Computed properties of TaNb3Ga2 (Amm2)

This crystal was built from Nb2Sn (I4/mmm) by replacing Sn by Ga, then replacing 25% of the Nb by Ta in an ordered pattern.

VASP relaxed the cell in r2SCAN, with PBE PAW potentials (Ga_d, Nb_sv, Ta_pv), a 450 eV cutoff, Gaussian smearing of 0.1 eV. A copy was also relaxed with PBEsol (VASP) and the machine-learned potential PET-OMAD-S.

Computing times, on virtual CPUs of a shared AMD EPYC server
Method | k-points | One run
r2SCAN (VASP) | 9×8×9 | not given
PBEsol (VASP) | 9×8×9 | not given
PET-OMAD-S | n/a | under 1 s on 1 CPU
PBEsol+DMFT (w2dynamics) | 8×8×8 | 36 min on 8 CPUs
One run is the wall time to compute the 6-atom cell from scratch, at fixed geometry with those k-points, plus any analysis of its bands, orbitals and charges, which differs between methods. DMFT's k-points and times are for primitive cells, which can have fewer atoms, and one run covers its bands and all the iterations of its loop.

The density of states is a broadened average over interpolated bands, and can be 20% or more from the value at the Fermi level itself.

data_TaNb3Ga2
_symmetry_space_group_name_H-M 'Amm2'
_symmetry_Int_Tables_number 38
_cell_length_a 4.848
_cell_length_b 4.846
_cell_length_c 8.724
_cell_angle_alpha 90
_cell_angle_beta 90
_cell_angle_gamma 90
loop_
_atom_site_label
_atom_site_fract_x
_atom_site_fract_y
_atom_site_fract_z
Ta1 0.5 0 0.1647
Nb1 0 0 0.665
Nb2 0 0 0.3349
Nb3 0.5 0 0.8353
Ga1 0 0 0
Ga2 0.5 0 0.5001

Property | r2SCAN | PBEsol | PET-OMAD-S
Formation energy (eV/atom) | −0.218 | −0.198 | −0.158
Volume per atom (Å³) | 17.08 | 16.71 | 16.84
Bulk modulus (GPa) | n/a | n/a | 158
Density of states within 0.4 eV of E_F (states/eV per atom) | 0.82 | 0.84 | n/a

It has no band gap in r2SCAN, and the states at the Fermi level are mainly Nb d. Dynamical mean-field theory (PBEsol+DMFT in w2dynamics; U = 3 eV and J = 0.48 eV on Nb d) describes the paramagnet at 600 K. Such results depend on U and J. The paramagnet is a Fermi liquid. It has a mass enhancement of 1.1 and no large unscreened d moment.

At 0 K, PET-OMAD-S finds no imaginary vibration in a supercell of 48 atoms.